Relaxed structures: Ta3W3Mo2

In Ta3W3Mo2, one Ta atom in 12 (next to 2 Mo, 2 Ta and 4 W) was replaced by Sc, Ti or Hf. All runs used one cell of 32 atoms, in which the atoms and the lattice relaxed.

Ta3W3Mo2 (Amm2), relaxed in r2SCAN:
{"group": "Amm2", "cell": {"a": 4.532, "b": 9.072, "c": 6.404}, "sites": [["Mo", "2a", 0, 0, 0.5], ["Mo", "2b", 0.5, 0, 0.7479], ["Ta", "2a", 0, 0, 0.9988], ["Ta", "4d", 0, 0.2492, 0.2498], ["W", "2b", 0.5, 0, 0.2532], ["W", "4e", 0.5, 0.2482, 0.0003]]}

Ta3W3Mo2 (Amm2), relaxed in PBEsol:
{"group": "Amm2", "cell": {"a": 4.501, "b": 9.026, "c": 6.371}, "sites": [["Mo", "2a", 0, 0, 0.4999], ["Mo", "2b", 0.5, 0, 0.252], ["Ta", "2a", 0, 0, 0.0012], ["Ta", "4d", 0, 0.2493, 0.7502], ["W", "2b", 0.5, 0, 0.747], ["W", "4e", 0.5, 0.2485, 0.9998]]}

Ta3W3Mo2 (Amm2), relaxed in HSE06:
{"group": "Amm2", "cell": {"a": 4.52, "b": 9.056, "c": 6.392}, "sites": [["Mo", "2a", 0, 0, 0.5004], ["Mo", "2b", 0.5, 0, 0.7474], ["Ta", "2a", 0, 0, 0.9983], ["Ta", "4d", 0, 0.249, 0.2498], ["W", "2b", 0.5, 0, 0.2538], ["W", "4e", 0.5, 0.2479, 0.0003]]}

Sc substituting for Ta (next to 2 Mo, 2 Ta and 4 W) in Ta3W3Mo2 (Amm2), 1 in 12, relaxed in r2SCAN:
32
Lattice="-4.5354 0.0087 6.422 -4.5354 -0.0087 -6.422 0 -9.0722 -0.0123" pbc="T T T"
Sc -4.535 -6.799 -4.826
Ta -4.535 -2.283 -4.818
Ta -4.535 -4.522 -3.191
Mo -4.535 -0.032 -3.195
W -6.807 -9.071 -1.641
W -2.264 -9.071 -1.641
Ta -4.535 -6.821 -1.628
Mo -6.799 -4.542 -1.595
Mo -2.271 -4.542 -1.595
Ta -4.535 -2.257 -1.604
W -6.774 -6.828 -0.024
W -2.297 -6.828 -0.024
Mo -4.535 -4.528 -0.008
W -6.801 -2.249 -0.004
W -2.269 -2.249 -0.004
Ta -4.535 -0.005 0.013
Mo -6.809 -9.063 1.606
Mo -2.261 -9.063 1.606
Ta -4.535 -6.793 1.597
W -6.81 -4.541 1.579
W -2.261 -4.541 1.579
Ta -4.535 -2.273 1.604
W -6.773 -6.774 3.214
W -2.297 -6.774 3.214
Ta -4.535 -4.527 3.208
W -6.802 -2.284 3.207
W -2.269 -2.284 3.207
Mo -4.535 -0.004 3.211
Ta -4.535 -6.801 4.822
Ta -4.535 -2.26 4.812
Mo -4.535 -4.5 6.399
Ta -4.535 -0.011 6.414

Sc substituting for Ta (next to 2 Mo, 2 Ta and 4 W) in Ta3W3Mo2 (Amm2), 1 in 12, relaxed in PBEsol:
32
Lattice="-4.5046 0.0054 6.3834 -4.5046 -0.0054 -6.3834 0 -9.0253 -0.0076" pbc="T T T"
Sc -4.505 -6.764 -4.793
Ta -4.505 -2.267 -4.788
Ta -4.505 -4.498 -3.171
Mo -4.505 -0.027 -3.179
W -6.76 -9.023 -1.626
W -2.249 -9.023 -1.626
Ta -4.505 -6.782 -1.612
Mo -6.754 -4.518 -1.583
Mo -2.255 -4.518 -1.583
Ta -4.505 -2.247 -1.595
W -6.732 -6.786 -0.017
W -2.277 -6.786 -0.017
Mo -4.505 -4.506 -0.004
W -6.755 -2.242 -0.003
W -2.254 -2.242 -0.003
Ta -4.505 -0.005 0.011
Mo -6.761 -9.018 1.599
Mo -2.248 -9.018 1.599
Ta -4.505 -6.76 1.591
W -6.762 -4.518 1.574
W -2.247 -4.518 1.574
Ta -4.505 -2.262 1.595
W -6.732 -6.747 3.195
W -2.277 -6.747 3.195
Ta -4.505 -4.505 3.193
W -6.755 -2.269 3.189
W -2.254 -2.269 3.189
Mo -4.505 -0.004 3.189
Ta -4.505 -6.768 4.795
Ta -4.505 -2.25 4.785
Mo -4.505 -4.483 6.365
Ta -4.505 -0.012 6.377

Sc substituting for Ta (next to 2 Mo, 2 Ta and 4 W) in Ta3W3Mo2 (Amm2), 1 in 12, relaxed in HSE06:
32
Lattice="-4.5282 0.0186 6.4108 -4.5282 -0.0186 -6.4108 0 -9.0547 -0.0264" pbc="T T T"
Sc -4.528 -6.79 -4.829
Ta -4.528 -2.287 -4.813
Ta -4.528 -4.52 -3.191
Mo -4.528 -0.041 -3.189
W -6.798 -9.056 -1.655
W -2.258 -9.056 -1.655
Ta -4.528 -6.813 -1.64
Mo -6.787 -4.535 -1.598
Mo -2.269 -4.535 -1.598
Ta -4.528 -2.251 -1.603
W -6.761 -6.822 -0.037
W -2.295 -6.822 -0.037
Mo -4.528 -4.519 -0.022
W -6.791 -2.24 -0.007
W -2.265 -2.24 -0.007
Ta -4.528 -0.004 0.019
Mo -6.802 -9.04 1.594
Mo -2.254 -9.04 1.594
Ta -4.528 -6.777 1.585
W -6.802 -4.533 1.562
W -2.254 -4.533 1.562
Ta -4.528 -2.268 1.598
W -6.761 -6.748 3.2
W -2.295 -6.748 3.2
Ta -4.528 -4.515 3.194
W -6.792 -2.28 3.198
W -2.265 -2.28 3.198
Mo -4.528 0 3.208
Ta -4.528 -6.78 4.809
Ta -4.528 -2.25 4.799
Mo -4.528 -4.478 6.375
Ta -4.528 0.001 6.408

Ti substituting for Ta (next to 2 Mo, 2 Ta and 4 W) in Ta3W3Mo2 (Amm2), 1 in 12, relaxed in r2SCAN:
32
Lattice="-4.5257 0.0037 6.3999 -4.5257 -0.0037 -6.3999 0 -9.056 -0.0052" pbc="T T T"
Ta -4.526 -9.054 -6.394
Mo -4.526 -4.537 -6.398
Ti -4.526 -6.784 -4.803
Ta -4.526 -2.275 -4.8
Mo -4.526 -9.054 -3.21
Ta -4.526 -4.536 -3.196
W -6.791 -9.052 -1.627
W -2.261 -9.052 -1.627
Ta -4.526 -6.804 -1.614
Mo -6.787 -4.535 -1.587
Mo -2.265 -4.535 -1.587
Ta -4.526 -2.256 -1.602
W -6.79 -6.81 -0.001
W -2.261 -6.81 -0.001
Mo -4.526 -4.528 -0.003
W -6.788 -2.248 -0.003
W -2.263 -2.248 -0.003
Ta -4.526 0 0.008
Mo -6.797 -9.045 1.607
Mo -2.255 -9.045 1.607
Ta -4.526 -6.783 1.597
W -6.797 -4.537 1.578
W -2.255 -4.537 1.578
Ta -4.526 -2.27 1.6
W -6.79 -6.772 3.19
W -2.261 -6.772 3.19
Ta -4.526 -4.526 3.206
W -6.788 -2.278 3.198
W -2.263 -2.278 3.198
Mo -4.526 0.002 3.199
Ta -4.526 -6.795 4.808
Ta -4.526 -2.255 4.802

Ti substituting for Ta (next to 2 Mo, 2 Ta and 4 W) in Ta3W3Mo2 (Amm2), 1 in 12, relaxed in PBEsol:
32
Lattice="-4.4949 0.0014 6.3662 -4.4949 -0.0014 -6.3662 0 -9.0097 -0.0019" pbc="T T T"
Ta -4.495 -9.003 -6.355
Mo -4.495 -4.513 -6.363
Ti -4.495 -6.749 -4.775
Ta -4.495 -2.26 -4.774
Mo -4.495 -9.004 -3.192
Ta -4.495 -4.514 -3.18
W -6.744 -9.005 -1.614
W -2.246 -9.005 -1.614
Ta -4.495 -6.767 -1.601
Mo -6.741 -4.511 -1.578
Mo -2.249 -4.511 -1.578
Ta -4.495 -2.246 -1.594
W -6.746 -6.772 0.003
W -2.244 -6.772 0.003
Mo -4.495 -4.506 -0.002
W -6.742 -2.24 -0.002
W -2.248 -2.24 -0.002
Ta -4.495 0 0.007
Mo -6.75 -9 1.602
Mo -2.24 -9 1.602
Ta -4.495 -6.75 1.591
W -6.75 -4.514 1.572
W -2.24 -4.514 1.572
Ta -4.495 -2.259 1.592
W -6.746 -6.742 3.174
W -2.244 -6.742 3.174
Ta -4.495 -4.504 3.191
W -6.742 -2.265 3.181
W -2.248 -2.265 3.181
Mo -4.495 0.002 3.182
Ta -4.495 -6.761 4.783
Ta -4.495 -2.245 4.778

Ti substituting for Ta (next to 2 Mo, 2 Ta and 4 W) in Ta3W3Mo2 (Amm2), 1 in 12, relaxed in HSE06:
32
Lattice="-4.5132 0.0152 6.3875 -4.5132 -0.0152 -6.3875 0 -9.0419 -0.0215" pbc="T T T"
Ta -4.513 -9.052 -6.396
Mo -4.513 -4.54 -6.396
Ti -4.513 -6.78 -4.806
Ta -4.513 -2.281 -4.794
Mo -4.513 -9.046 -3.223
Ta -4.513 -4.534 -3.194
W -2.256 -2.287 -3.2
W -6.773 -9.04 -1.645
W -2.254 -9.04 -1.645
Ta -4.513 -6.798 -1.626
Mo -6.767 -4.531 -1.589
Mo -2.259 -4.531 -1.589
Ta -4.513 -2.254 -1.602
W -6.772 -6.803 -0.012
W -2.254 -6.803 -0.012
Mo -4.513 -4.521 -0.014
W -6.769 -2.242 -0.007
W -2.257 -2.242 -0.007
Ta -4.513 0 0.011
Mo -6.779 -9.026 1.59
Mo -2.247 -9.026 1.59
Ta -4.513 -6.768 1.582
W -6.779 -4.529 1.563
W -2.247 -4.529 1.563
Ta -4.513 -2.264 1.594
W -6.772 -6.752 3.17
W -2.255 -6.752 3.17
Ta -4.513 -4.514 3.193
W -2.257 -2.272 3.188
Mo -4.513 0.007 3.192
Ta -4.513 -6.776 4.79
Ta -4.513 -2.243 4.789

Hf substituting for Ta (next to 2 Mo, 2 Ta and 4 W) in Ta3W3Mo2 (Amm2), 1 in 12, relaxed in r2SCAN:
32
Lattice="-4.5364 0.0077 6.4193 -4.5364 -0.0077 -6.4193 0 -9.0792 -0.0109" pbc="T T T"
Hf -4.536 -6.806 -4.822
Ta -4.536 -2.283 -4.816
Ta -4.536 -4.521 -3.189
Mo -4.536 -0.025 -3.198
Ta -4.536 -6.821 -1.616
Mo -6.803 -4.54 -1.594
Mo -2.27 -4.54 -1.594
Ta -4.536 -2.261 -1.605
W -6.806 -0.003 -1.628
W -2.267 -0.003 -1.628
W -6.781 -6.828 -0.021
W -2.291 -6.828 -0.021
Mo -4.536 -4.534 -0.001
W -6.802 -2.254 -0.004
W -2.271 -2.254 -0.004
Ta -4.536 -0.004 0.011
Ta -4.536 -6.799 1.598
W -6.804 -4.537 1.581
W -2.269 -4.537 1.581
Ta -4.536 -2.275 1.603
Mo -6.803 0 1.616
Mo -2.27 0 1.616
W -6.781 -6.786 3.211
W -2.292 -6.786 3.211
Ta -4.536 -4.532 3.21
W -6.802 -2.282 3.206
W -2.271 -2.282 3.206
Mo -4.536 -0.002 3.204
Ta -4.536 -6.81 4.811
Ta -4.536 -2.26 4.812
Mo -4.536 -4.511 6.402
Ta -4.536 -0.015 6.409

Hf substituting for Ta (next to 2 Mo, 2 Ta and 4 W) in Ta3W3Mo2 (Amm2), 1 in 12, relaxed in PBEsol:
32
Lattice="-4.5063 0.0045 6.3844 -4.5063 -0.0045 -6.3844 0 -9.0327 -0.0064" pbc="T T T"
Hf -4.506 -6.771 -4.792
Ta -4.506 -2.268 -4.789
Ta -4.506 -4.499 -3.172
Mo -4.506 -0.021 -3.183
Ta -4.506 -6.783 -1.602
Mo -6.758 -4.516 -1.584
Mo -2.254 -4.516 -1.584
Ta -4.506 -2.25 -1.595
W -6.76 -0.002 -1.618
W -2.252 -0.002 -1.618
W -6.739 -6.789 -0.016
W -2.274 -6.789 -0.016
Mo -4.506 -4.512 0
W -6.757 -2.245 -0.003
W -2.256 -2.245 -0.003
Ta -4.506 -0.004 0.01
Ta -4.506 -6.766 1.592
W -6.758 -4.514 1.576
W -2.255 -4.514 1.576
Ta -4.506 -2.264 1.596
Mo -6.757 -0.001 1.607
Mo -2.256 -0.001 1.607
W -6.739 -6.756 3.196
W -2.274 -6.756 3.196
Ta -4.506 -4.51 3.195
W -6.757 -2.269 3.189
W -2.256 -2.269 3.189
Mo -4.506 -0.003 3.187
Ta -4.506 -6.777 4.787
Ta -4.506 -2.251 4.787
Mo -4.506 -4.493 6.371
Ta -4.506 -0.015 6.377

Hf substituting for Ta (next to 2 Mo, 2 Ta and 4 W) in Ta3W3Mo2 (Amm2), 1 in 12, relaxed in HSE06:
32
Lattice="-4.5254 0.021 6.4091 -4.5254 -0.021 -6.4091 0 -9.0632 -0.0297" pbc="T T T"
Hf -4.525 -6.802 -4.828
Ta -4.525 -2.29 -4.813
Ta -4.525 -4.518 -3.188
Mo -4.525 -0.034 -3.194
Ta -4.525 -6.815 -1.629
Mo -6.786 -4.536 -1.598
Mo -2.265 -4.536 -1.598
Ta -4.525 -2.258 -1.608
W -6.791 -0.006 -1.63
W -2.26 -0.006 -1.63
W -6.762 -6.819 -0.036
W -2.288 -6.819 -0.036
Mo -4.525 -4.525 -0.012
W -6.785 -2.247 -0.009
W -2.266 -2.247 -0.009
Ta -4.525 -0.005 0.015
Ta -4.525 -6.783 1.581
W -6.788 -4.527 1.566
W -2.263 -4.527 1.566
Ta -4.525 -2.269 1.597
Mo -6.788 0.005 1.615
Mo -2.263 0.005 1.615
W -6.762 -6.763 3.193
W -2.289 -6.763 3.193
Ta -4.525 -4.517 3.196
W -6.785 -2.275 3.196
W -2.266 -2.275 3.196
Mo -4.525 0.004 3.197
Ta -4.525 -6.788 4.792
Ta -4.525 -2.247 4.801
Mo -4.525 -4.487 6.378
Ta -4.525 -0.003 6.4
